Relaxed structures: Ni6In2BiSb

In Ni6In2BiSb, every Ni atom was replaced by Cu, Pd or Ag. Each began in the structure of Ni6In2BiSb, and the atoms and the lattice relaxed within its symmetry.

Ni6In2BiSb (P-6m2), relaxed in PBEsol (VASP):
{"group": "P-6m2", "cell": {"a": 4.188, "c": 10.262}, "sites": [["Bi", "1e", "2/3", "1/3", 0], ["In", "2g", 0, 0, 0.2511], ["Ni", "1a", 0, 0, 0], ["Ni", "1b", 0, 0, 0.5], ["Ni", "2h", "1/3", "2/3", 0.1269], ["Ni", "2h", "1/3", "2/3", 0.3787], ["Sb", "1f", "2/3", "1/3", 0.5]]}

Ni6In2BiSb (P-6m2), relaxed in optPBE-vdW (VASP):
{"group": "P-6m2", "cell": {"a": 4.277, "c": 10.488}, "sites": [["Bi", "1e", "2/3", "1/3", 0], ["In", "2g", 0, 0, 0.251], ["Ni", "1a", 0, 0, 0], ["Ni", "1b", 0, 0, 0.5], ["Ni", "2h", "1/3", "2/3", 0.1285], ["Ni", "2h", "1/3", "2/3", 0.3778], ["Sb", "1f", "2/3", "1/3", 0.5]]}

Cu6In2BiSb (P-6m2), unstable to distortion according to a learned potential, relaxed in PBEsol (VASP):
{"group": "P-6m2", "cell": {"a": 4.414, "c": 10.413}, "sites": [["Bi", "1e", "2/3", "1/3", 0], ["Cu", "1a", 0, 0, 0], ["Cu", "1b", 0, 0, 0.5], ["Cu", "2h", "1/3", "2/3", 0.1333], ["Cu", "2h", "1/3", "2/3", 0.3742], ["In", "2g", 0, 0, 0.2507], ["Sb", "1f", "2/3", "1/3", 0.5]]}

Cu6In2BiSb (P-6m2), unstable to distortion according to a learned potential, relaxed in optPBE-vdW (VASP):
{"group": "P-6m2", "cell": {"a": 4.521, "c": 10.771}, "sites": [["Bi", "1e", "2/3", "1/3", 0], ["Cu", "1a", 0, 0, 0], ["Cu", "1b", 0, 0, 0.5], ["Cu", "2h", "1/3", "2/3", 0.1375], ["Cu", "2h", "1/3", "2/3", 0.3737], ["In", "2g", 0, 0, 0.2509], ["Sb", "1f", "2/3", "1/3", 0.5]]}

Pd6In2BiSb (P-6m2), unstable to distortion according to a learned potential, relaxed in PBEsol (VASP):
{"group": "P-6m2", "cell": {"a": 4.454, "c": 11.026}, "sites": [["Bi", "1e", "2/3", "1/3", 0], ["In", "2g", 0, 0, 0.2506], ["Pd", "1a", 0, 0, 0], ["Pd", "1b", 0, 0, 0.5], ["Pd", "2h", "1/3", "2/3", 0.1288], ["Pd", "2h", "1/3", "2/3", 0.3752], ["Sb", "1f", "2/3", "1/3", 0.5]]}

Pd6In2BiSb (P-6m2), unstable to distortion according to a learned potential, relaxed in optPBE-vdW (VASP):
{"group": "P-6m2", "cell": {"a": 4.552, "c": 11.281}, "sites": [["Bi", "1e", "2/3", "1/3", 0], ["In", "2g", 0, 0, 0.2505], ["Pd", "1a", 0, 0, 0], ["Pd", "1b", 0, 0, 0.5], ["Pd", "2h", "1/3", "2/3", 0.1296], ["Pd", "2h", "1/3", "2/3", 0.3743], ["Sb", "1f", "2/3", "1/3", 0.5]]}

Ag6In2BiSb (P-6m2), unstable to distortion according to a learned potential, relaxed in PBEsol (VASP):
{"group": "P-6m2", "cell": {"a": 4.718, "c": 11.426}, "sites": [["Ag", "1a", 0, 0, 0], ["Ag", "1b", 0, 0, 0.5], ["Ag", "2h", "1/3", "2/3", 0.1325], ["Ag", "2h", "1/3", "2/3", 0.3728], ["Bi", "1e", "2/3", "1/3", 0], ["In", "2g", 0, 0, 0.2506], ["Sb", "1f", "2/3", "1/3", 0.5]]}

Ag6In2BiSb (P-6m2), unstable to distortion according to a learned potential, relaxed in optPBE-vdW (VASP):
{"group": "P-6m2", "cell": {"a": 4.833, "c": 11.912}, "sites": [["Ag", "1a", 0, 0, 0], ["Ag", "1b", 0, 0, 0.5], ["Ag", "2h", "1/3", "2/3", 0.1348], ["Ag", "2h", "1/3", "2/3", 0.3716], ["Bi", "1e", "2/3", "1/3", 0], ["In", "2g", 0, 0, 0.2505], ["Sb", "1f", "2/3", "1/3", 0.5]]}

Pd6In2BiSb (P-6m2), held on the lattice of Ni6In2BiSb, relaxed in r2SCAN (VASP):
{"group": "P-6m2", "cell": {"a": 4.205, "c": 10.334}, "sites": [["Bi", "1e", "2/3", "1/3", 0], ["In", "2g", 0, 0, 0.2508], ["Pd", "1a", 0, 0, 0], ["Pd", "1b", 0, 0, 0.5], ["Pd", "2h", "1/3", "2/3", 0.1295], ["Pd", "2h", "1/3", "2/3", 0.374], ["Sb", "1f", "2/3", "1/3", 0.5]]}

Pd6In2BiSb (P-6m2), held on the lattice of Ni6In2BiSb, relaxed in PBEsol (VASP):
{"group": "P-6m2", "cell": {"a": 4.188, "c": 10.262}, "sites": [["Bi", "1e", "2/3", "1/3", 0], ["In", "2g", 0, 0, 0.2507], ["Pd", "1a", 0, 0, 0], ["Pd", "1b", 0, 0, 0.5], ["Pd", "2h", "1/3", "2/3", 0.1293], ["Pd", "2h", "1/3", "2/3", 0.374], ["Sb", "1f", "2/3", "1/3", 0.5]]}

Pd6In2BiSb (P-6m2), held on the lattice of Ni6In2BiSb, relaxed in optPBE-vdW (VASP):
{"group": "P-6m2", "cell": {"a": 4.277, "c": 10.487}, "sites": [["Bi", "1e", "2/3", "1/3", 0], ["In", "2g", 0, 0, 0.2506], ["Pd", "1a", 0, 0, 0], ["Pd", "1b", 0, 0, 0.5], ["Pd", "2h", "1/3", "2/3", 0.1297], ["Pd", "2h", "1/3", "2/3", 0.3737], ["Sb", "1f", "2/3", "1/3", 0.5]]}
